Relaxed structures: AgCuO

A uniaxial stress strained AgCuO along [001]. Positive strain is tensile. Indices refer to the conventional cell of the ordered crystal (Cmme). The atoms and the rest of the lattice relaxed, so that the only stress is the imposed one.

AgCuO (Cmme), -1% uniaxial strain along [001], relaxed in PBEsol (VASP) (doubtful):
{"group": "Cmme", "cell": {"a": 5.941, "b": 7.598, "c": 3.879}, "sites": [["Ag", "4d", 0, 0, 0.5], ["Cu", "4e", 0.25, 0.25, 0], ["O", "4g", 0, 0.25, 0.7334]]}

AgCuO (Cmme), +1% uniaxial strain along [001], relaxed in PBEsol (VASP) (doubtful):
{"group": "Cmme", "cell": {"a": 5.922, "b": 7.518, "c": 3.957}, "sites": [["Ag", "4d", 0, 0, 0.5], ["Cu", "4e", 0.25, 0.25, 0], ["O", "4g", 0, 0.25, 0.7371]]}

AgCuO (Cmme), +2% uniaxial strain along [001], relaxed in PBEsol (VASP) (doubtful):
{"group": "Cmme", "cell": {"a": 5.913, "b": 7.478, "c": 3.996}, "sites": [["Ag", "4d", 0, 0, 0.5], ["Cu", "4e", 0.25, 0.25, 0], ["O", "4g", 0, 0.25, 0.739]]}

AgCuO (Cmme), +2% uniaxial strain along [001], other dimensions held, relaxed in PBEsol (VASP) (doubtful):
{"group": "Cmme", "cell": {"a": 5.932, "b": 7.559, "c": 3.996}, "sites": [["Ag", "4d", 0, 0, 0.5], ["Cu", "4e", 0.25, 0.25, 0], ["O", "4g", 0, 0.25, 0.7384]]}
